Relaxed structures: TiC

A uniaxial stress strained TiC along [111]. Positive strain is tensile. The atoms and the rest of the lattice relaxed, so that the only stress is the imposed one.

TiC (Fm-3m), -0.5% uniaxial strain along [111], relaxed in PBEsol (our DFT code):
{"group": "R-3m", "cell": {"a": 3.04, "c": 7.399}, "sites": [["C", "3b", 0, 0, 0.5], ["Ti", "3a", 0, 0, 0]]}

TiC (Fm-3m), -0.5% uniaxial strain along [111], relaxed in PBE (VASP):
{"group": "R-3m", "cell": {"a": 3.068, "c": 7.468}, "sites": [["C", "3b", 0, 0, 0.5], ["Ti", "3a", 0, 0, 0]]}

TiC (Fm-3m), -0.5% uniaxial strain along [111], relaxed in r2SCAN (our DFT code):
{"group": "R-3m", "cell": {"a": 3.064, "c": 7.459}, "sites": [["C", "3b", 0, 0, 0.5], ["Ti", "3a", 0, 0, 0]]}

TiC (Fm-3m), -1% uniaxial strain along [111], relaxed in PBEsol (our DFT code):
{"group": "R-3m", "cell": {"a": 3.043, "c": 7.362}, "sites": [["C", "3b", 0, 0, 0.5], ["Ti", "3a", 0, 0, 0]]}

TiC (Fm-3m), -1% uniaxial strain along [111], relaxed in PBE (VASP):
{"group": "R-3m", "cell": {"a": 3.072, "c": 7.431}, "sites": [["C", "3b", 0, 0, 0.5], ["Ti", "3a", 0, 0, 0]]}

TiC (Fm-3m), -1.5% uniaxial strain along [111], relaxed in PBEsol (our DFT code):
{"group": "R-3m", "cell": {"a": 3.047, "c": 7.324}, "sites": [["C", "3b", 0, 0, 0.5], ["Ti", "3a", 0, 0, 0]]}

TiC (Fm-3m), -1.5% uniaxial strain along [111], relaxed in PBE (VASP):
{"group": "R-3m", "cell": {"a": 3.075, "c": 7.393}, "sites": [["C", "3b", 0, 0, 0.5], ["Ti", "3a", 0, 0, 0]]}

TiC (Fm-3m), -1.5% uniaxial strain along [111], relaxed in r2SCAN (our DFT code):
{"group": "R-3m", "cell": {"a": 3.071, "c": 7.384}, "sites": [["C", "3b", 0, 0, 0.5], ["Ti", "3a", 0, 0, 0]]}

TiC (Fm-3m), -1.5% uniaxial strain along [111], other dimensions held, relaxed in PBEsol (our DFT code):
{"group": "R-3m", "cell": {"a": 3.036, "c": 7.324}, "sites": [["C", "3b", 0, 0, 0.5], ["Ti", "3a", 0, 0, 0]]}

TiC (Fm-3m), -1.5% uniaxial strain along [111], other dimensions held, relaxed in PBE (VASP):
{"group": "R-3m", "cell": {"a": 3.064, "c": 7.393}, "sites": [["C", "3b", 0, 0, 0.5], ["Ti", "3a", 0, 0, 0]]}

TiC (Fm-3m), -1.5% uniaxial strain along [111], other dimensions held, relaxed in r2SCAN (our DFT code):
{"group": "R-3m", "cell": {"a": 3.06, "c": 7.384}, "sites": [["C", "3b", 0, 0, 0.5], ["Ti", "3a", 0, 0, 0]]}
